Computed properties of In4Te3S (Cmmm)

The starting structure is that of InTe (I4/mcm), with 1/4 of the Te replaced by S in one ordered arrangement.

How was it computed?
PBE: plane-wave DFT (VASP), gave the structure
HSE06@PBE: hybrid DFT (GPAW), at the PBE geometry
PET-MAD-S 1.6: machine-learned potential, relaxed for itself

Computing times, on virtual CPUs of a shared server
Method | k-points | One run
PBE (VASP) | 4×4×2 | not given
HSE06@PBE (GPAW) | 2×2×1 | 78 s on 4 CPUs
PET-MAD-S 1.6 | n/a | under 1 s on 1 CPU
One run is the wall time to compute the 16-atom cell from scratch, at fixed geometry with those k-points, plus any analysis of its bands, orbitals and charges, which differs between methods.

A machine-learned potential finds that this structure, once disturbed, distorts and gains at least 7 meV per atom. Spin-orbit coupling is left out of the properties listed below, though the crystal holds Te. The formation energy's elemental references include the S8 molecule.

What does the calculation predict?
Band gap (eV): PBE gives 0.11, HSE06@PBE gives 0.48
Formation energy (eV/atom): PBE gives −0.310, PET-MAD-S 1.6 gives −0.433
Volume per atom (Å³): PBE gives 32.25, PET-MAD-S 1.6 gives 31.54

The PBE gap is so narrow that the bands may be crossed or inverted.

What is known of its stability?
At 0 K, PET-MAD-S 1.6 finds it unstable, with imaginary vibration at the zone centre (down to 42i cm⁻¹).

Where are the atoms?
The crystal is orthorhombic (Cmmm). Its primitive cell in extended XYZ format, in Å:
16
Lattice="-7.0249 0.0044 0 3.4177 -6.1375 0 0 0 11.9705" pbc="T T T"
S -3.442 -2.103 5.985
S -0.165 -4.03 5.985
In 1.709 -3.069 8.845
In -3.512 0.002 8.845
In -0.957 -1.628 5.985
In -2.65 -4.505 5.985
In -3.512 0.002 3.126
In 1.709 -3.069 3.126
In -2.71 -4.607 0
In -0.898 -1.526 0
Te 0 0 3.845
Te 0 0 8.125
Te -1.804 -3.067 9.749
Te 1.49 -5.004 0
Te -5.097 -1.129 0
Te -1.804 -3.067 2.221